FePt2Ni4 (R-3m)

The starting structure is that of Ni (Fm-3m), with 1/7 of the Ni replaced by Fe and 2/7 of the Ni replaced by Pt in one ordered arrangement.

Method
We optimised the atoms and lattice with plane-wave PBE, keeping the symmetry. For comparison we relaxed it with the machine-learned potential SevenNet-l3i5.

Computing times, on virtual CPUs of a shared Intel Xeon (Granite Rapids) server
Method | k-points | One run
PBE | 15×15×15 | 2.2 min on 16 CPUs
SevenNet-l3i5 | n/a | under 1 s on 1 CPU
One run is the wall time to compute the 7-atom cell from scratch, at fixed geometry with those k-points, plus any analysis of its bands, orbitals and charges, which differs between methods.

The density of states is a broadened average over interpolated bands, and can be 20% or more from the value at the Fermi level itself. Bulk FePt2Ni4 was computed with parallel spins. At its relaxed geometry under PBE, the lower of two antiparallel starts ends within 15 meV per magnetic atom, so the true order is left open.

Properties
Property | PBE | SevenNet-l3i5
Formation energy (eV/atom) | −0.006 | 0.064
Spin moment per atom (μB) | 0.86 | n/a
Volume per atom (Å³) | 12.76 | 12.72
Bulk modulus (GPa) | n/a | 248
Density of states at E_F (states/eV per atom) | 1.36 | n/a

It has no band gap in PBE, and the states at the Fermi level are mainly Ni d. The force field EAM disagrees on the bulk modulus, giving 181 GPa.

Stability
At 0 K, SevenNet-l3i5 finds no imaginary vibration at the zone centre.

Structure
The crystal is trigonal (R-3m). Its primitive cell in fractional coordinates:
a, b, c = 2.653, 2.653, 14.727 Å; α, β, γ = 95.17°, 90°, 120°
Fe 0.5 0 0.5
Ni 0.9337 0.8674 0.8011
Ni 0.6445 0.289 0.9336
Ni 0.3555 0.711 0.0664
Ni 0.0663 0.1326 0.1989
Pt 0.2167 0.4334 0.6502
Pt 0.7833 0.5666 0.3498